Relaxed structures: Cu3BrI2

The Br and I atoms of Cu3BrI2 were arranged in different patterns on the sites that they share. All patterns used one cell of 12 atoms with 6 of these sites, and the atoms and the lattice relaxed.

Cu3BrI2 (Cm), Imm2 order, relaxed in PBE (VASP):
{"group": "Cm", "cell": {"a": 7.294, "b": 12.67, "c": 4.232, "beta": 125.46}, "sites": [["Br", "2a", 0.0005, 0, 0.0007], ["Cu", "2a", 0.2359, 0, 0.7361], ["Cu", "4b", 0.2573, 0.3374, 0.7572], ["I", "4b", 0.4995, 0.1649, 0.9995]]}
